Relaxed structures: Al4P3As

In Al4P3As, one Al atom in 16 (next to 4 P) was replaced by Si, Ga or Sn. All runs used one cell of 32 atoms, in which the atoms and the lattice relaxed.

Al4P3As (P-4m2), relaxed in HISS:
{"group": "P-4m2", "cell": {"a": 3.893, "c": 11.018}, "sites": [["Al", "2g", 0, 0.5, 0.1228], ["Al", "2g", 0, 0.5, 0.6313], ["As", "1d", 0, 0, 0.5], ["P", "1a", 0, 0, 0], ["P", "2f", 0.5, 0.5, 0.2457]]}

Al4P3As (P-4m2), relaxed in HSE06:
{"group": "P-4m2", "cell": {"a": 3.908, "c": 11.053}, "sites": [["Al", "2g", 0, 0.5, 0.1227], ["Al", "2g", 0, 0.5, 0.6315], ["As", "1d", 0, 0, 0.5], ["P", "1a", 0, 0, 0], ["P", "2f", 0.5, 0.5, 0.2456]]}

Si substituting for Al (next to 4 P) in Al4P3As (P-4m2), 1 in 16, spin-polarized, relaxed in r2SCAN:
32
Lattice="0 7.8328 0 -7.8355 0 0 3.9177 3.9164 10.9104" pbc="T T T"
P -3.917 0 0.002
P -0.001 0 0.002
Al -3.895 1.962 1.324
Al -0.023 1.962 1.324
Al -3.895 5.87 1.324
Al -0.023 5.87 1.324
P -5.877 1.983 2.639
P -5.877 5.85 2.639
P -1.959 1.973 2.695
P -1.959 5.86 2.695
Al -5.877 3.916 4.019
Al -5.877 7.833 3.972
Al -1.959 7.833 4.019
Al -1.959 3.916 4.07
As -3.932 7.833 5.438
As 0.014 7.833 5.438
As -3.944 3.916 5.496
As 0.026 3.916 5.496
Al -3.921 5.899 6.905
Al 0.003 5.899 6.905
Al -3.921 9.767 6.905
Al 0.003 9.767 6.905
P -1.959 5.875 8.229
P -1.959 9.79 8.229
P 1.959 5.922 8.29
P 1.959 9.744 8.29
Al -1.959 7.833 9.549
Al -1.959 3.916 9.572
Al 1.959 3.916 9.595
Si 1.959 7.833 9.576
P 0.044 7.833 10.851
P 3.874 7.833 10.851

Si substituting for Al (next to 4 P) in Al4P3As (P-4m2), 1 in 16, spin-polarized, relaxed in PBEsol:
32
Lattice="0 7.8411 0 -7.8161 0 0 3.9081 3.9205 10.8715" pbc="T T T"
P -3.906 7.841 0.004
P -0.002 7.841 0.004
Al -3.878 1.963 1.317
Al -0.03 1.963 1.317
Al -3.878 5.878 1.317
Al -0.03 5.878 1.317
P -5.862 1.989 2.62
P -5.862 5.852 2.62
P -1.954 1.976 2.693
P -1.954 5.865 2.693
Al -5.862 7.841 3.938
Al -5.862 3.921 3.995
Al -1.954 7.841 4.003
Al -1.954 3.921 4.06
As -3.927 7.841 5.416
As 0.019 7.841 5.416
As -3.94 3.921 5.481
As 0.032 3.921 5.481
Al -3.913 5.908 6.882
Al 0.005 5.908 6.882
Al -3.913 9.775 6.882
Al 0.005 9.775 6.882
P -1.954 5.881 8.204
P -1.954 9.802 8.204
P 1.954 5.93 8.267
P 1.954 9.753 8.267
Al -1.954 3.921 9.54
Al -1.954 7.841 9.511
Si 1.954 7.841 9.534
Al 1.954 3.921 9.559
P 0.053 7.841 10.817
P 3.855 7.841 10.817

Ga substituting for Al (next to 4 P) in Al4P3As (P-4m2), 1 in 16, relaxed in r2SCAN:
32
Lattice="0 7.8183 0 -7.8185 0 0 3.9093 3.9092 11.0438" pbc="T T T"
P -3.909 0 0
P 0 0 0
P -3.909 3.909 0
P 0 3.909 0
Al -3.907 1.955 1.355
Al -0.002 1.955 1.355
Al -3.907 5.863 1.355
Al -0.002 5.863 1.355
P -5.864 1.956 2.711
P -1.955 1.955 2.715
P -5.864 5.862 2.711
P -1.955 5.863 2.715
Al -5.864 3.909 4.072
Al -1.955 3.909 4.075
Al -5.864 7.818 4.069
Al -1.955 7.818 4.072
As -3.911 3.909 5.525
As 0.002 3.909 5.525
As -3.91 7.818 5.52
As 0.001 7.818 5.52
Al -3.91 5.866 6.973
Al 0 5.866 6.973
Al -3.91 9.771 6.973
Al 0 9.771 6.973
P -1.955 5.864 8.33
P 1.955 5.864 8.33
P -1.955 9.773 8.33
P 1.955 9.772 8.33
Al -1.955 3.909 9.688
Al 1.955 3.909 9.689
Al -1.955 7.818 9.686
Ga 1.955 7.818 9.688

Ga substituting for Al (next to 4 P) in Al4P3As (P-4m2), 1 in 16, relaxed in PBEsol:
32
Lattice="0 7.8095 0 -7.8098 0 0 3.9049 3.9047 11.0242" pbc="T T T"
P -3.904 0 0
P -0.001 0 0
P -3.902 3.905 -0.001
P -0.003 3.905 -0.001
Al -3.903 1.953 1.351
Al -0.002 1.953 1.351
Al -3.903 5.856 1.351
Al -0.002 5.856 1.351
P -5.857 1.955 2.703
P -1.952 1.953 2.708
P -5.857 5.855 2.703
P -1.952 5.856 2.708
Al -5.857 3.905 4.061
Al -1.952 3.905 4.065
Al -5.857 7.809 4.057
Al -1.952 7.809 4.061
As -3.907 3.905 5.516
As 0.003 3.905 5.516
As -3.906 7.809 5.51
As 0.001 7.809 5.51
Al -3.906 5.86 6.964
Al 0.001 5.86 6.964
Al -3.906 9.759 6.964
Al 0.001 9.759 6.964
P -1.952 5.858 8.318
P 1.952 5.86 8.319
P -1.952 9.761 8.318
P 1.952 9.759 8.319
Al -1.952 3.905 9.672
Al 1.952 3.905 9.672
Al -1.952 7.809 9.672
Ga 1.952 7.809 9.673

Ga substituting for Al (next to 4 P) in Al4P3As (P-4m2), 1 in 16, relaxed in HISS:
32
Lattice="0 7.7839 0 -7.7841 0 0 3.892 3.8919 11.0164" pbc="T T T"
P -3.892 0 0
P 0 0 0
Al -3.89 1.947 1.351
Al -0.002 1.947 1.351
Al -3.89 5.837 1.351
Al -0.002 5.837 1.351
P -5.838 1.948 2.704
P -1.946 1.947 2.708
P -5.838 5.836 2.704
P -1.946 5.837 2.708
Al -5.838 3.892 4.061
Al -1.946 3.892 4.064
Al -5.838 7.784 4.058
Al -1.946 7.784 4.061
As -3.894 3.892 5.511
As 0.002 3.892 5.511
As -3.893 7.784 5.507
As 0.001 7.784 5.507
Al -3.893 5.84 6.956
Al 0.001 5.84 6.956
Al -3.893 9.728 6.956
Al 0.001 9.728 6.956
P -1.946 5.838 8.31
P 1.946 5.84 8.311
P -1.946 9.73 8.31
P 1.946 9.728 8.311
Al -1.946 3.892 9.664
Al 1.946 3.892 9.665
Al -1.946 7.784 9.663
Ga 1.946 7.784 9.664
P 0.002 7.784 11.015
P 3.89 7.784 11.015

Ga substituting for Al (next to 4 P) in Al4P3As (P-4m2), 1 in 16, relaxed in HSE06:
32
Lattice="0 7.8142 0 -7.8143 0 0 3.9072 3.9071 11.0534" pbc="T T T"
P -3.907 0 0
P 0 0 0
P -7.812 3.907 0.003
P -3.91 3.907 0.003
Al -3.906 1.953 1.356
Al -0.001 1.953 1.356
Al -3.906 5.861 1.356
Al -0.001 5.861 1.356
P -5.861 1.954 2.714
P -1.954 1.954 2.714
P -5.861 5.86 2.714
P -1.954 5.86 2.714
Al -5.861 3.907 4.073
Al -1.954 3.907 4.073
Al -5.861 7.814 4.072
Al -1.954 7.814 4.072
As -3.908 3.907 5.527
As 0.001 3.907 5.527
As -3.907 7.814 5.526
As 0 7.814 5.526
Al -3.907 5.861 6.981
Al 0 5.861 6.981
Al -3.907 9.767 6.981
Al 0 9.767 6.981
P -1.954 5.861 8.339
P 1.954 5.858 8.336
P -1.954 9.768 8.339
P 1.954 9.77 8.336
Al -1.954 3.907 9.697
Al 1.954 3.907 9.698
Al -1.954 7.814 9.696
Ga 1.954 7.814 9.698

Sn substituting for Al (next to 4 P) in Al4P3As (P-4m2), 1 in 16, relaxed in r2SCAN:
32
Lattice="0 7.9025 0 -7.8482 0 0 3.9241 3.9513 11.0457" pbc="T T T"
P -7.837 7.903 0.011
P -3.936 7.903 0.011
P -7.755 3.951 0.094
P -4.017 3.951 0.094
Al -3.937 1.945 1.386
Al 0.013 1.945 1.386
Al -3.937 5.958 1.386
Al 0.013 5.958 1.386
P -5.886 1.958 2.746
P -1.962 1.956 2.71
P -5.886 5.944 2.746
P -1.962 5.946 2.71
Al -1.962 3.951 4.011
Al -5.886 3.951 4.061
Al -5.886 7.903 4.107
Al -1.962 7.903 4.089
As -3.899 3.951 5.475
As -0.025 3.951 5.475
As -3.922 7.903 5.555
As -0.003 7.903 5.555
Al -3.891 5.892 6.943
Al -0.033 5.892 6.943
Al -3.891 9.913 6.943
Al -0.033 9.913 6.943
P 1.962 5.741 8.236
P 1.962 10.064 8.236
P -1.962 5.92 8.343
P -1.962 9.885 8.343
Sn 1.962 7.903 9.612
Al -1.962 3.951 9.691
Al 1.962 3.951 9.741
Al -1.962 7.903 9.674

Sn substituting for Al (next to 4 P) in Al4P3As (P-4m2), 1 in 16, relaxed in PBEsol:
32
Lattice="0 7.8905 0 -7.8396 0 0 3.9198 3.9452 11.0169" pbc="T T T"
P -7.826 7.89 0.01
P -3.933 7.89 0.01
P -7.743 3.945 0.094
P -4.017 3.945 0.094
Al -3.932 1.94 1.38
Al 0.012 1.94 1.38
Al -3.932 5.95 1.38
Al 0.012 5.95 1.38
P -5.88 1.956 2.736
P -1.96 1.953 2.7
P -5.88 5.935 2.736
P -1.96 5.938 2.7
Al -5.88 3.945 4.046
Al -1.96 3.945 3.997
Al -5.88 7.89 4.092
Al -1.96 7.89 4.074
As -3.897 3.945 5.462
As -0.023 3.945 5.462
As -3.917 7.89 5.538
As -0.003 7.89 5.538
Al -3.885 5.885 6.927
Al -0.035 5.885 6.927
Al -3.885 9.896 6.927
Al -0.035 9.896 6.927
P 1.96 5.742 8.218
P 1.96 10.039 8.218
P -1.96 5.911 8.324
P -1.96 9.87 8.324
Al -1.96 7.89 9.645
Sn 1.96 7.89 9.599
Al -1.96 3.945 9.665
Al 1.96 3.945 9.722

Sn substituting for Al (next to 4 P) in Al4P3As (P-4m2), 1 in 16, relaxed in HSE06:
32
Lattice="0 7.8535 0 -7.8594 0 0 3.9297 3.9268 11.0806" pbc="T T T"
P -7.726 3.927 0.094
P -4.063 3.927 0.094
Al -3.952 1.929 1.394
Al 0.022 1.929 1.394
Al -3.952 5.924 1.394
Al 0.022 5.924 1.394
P -1.965 1.953 2.704
P -1.965 5.901 2.704
P -5.895 1.942 2.758
P -5.895 5.911 2.758
Al -1.965 3.927 4.033
Al -5.895 3.927 4.077
Al -5.895 7.854 4.127
Al -1.965 7.854 4.077
As -3.911 3.927 5.502
As -0.019 3.927 5.502
As -3.917 7.854 5.555
As -0.013 7.854 5.555
Al -3.895 5.868 6.97
Al -0.034 5.868 6.97
Al -3.895 9.839 6.97
Al -0.034 9.839 6.97
P 1.965 5.764 8.266
P 1.965 9.943 8.266
P -1.965 5.881 8.361
P -1.965 9.826 8.361
Al -1.965 3.927 9.72
Al -1.965 7.854 9.686
Sn 1.965 7.854 9.725
Al 1.965 3.927 9.75
P -3.922 3.927 11.079
P -0.008 3.927 11.079
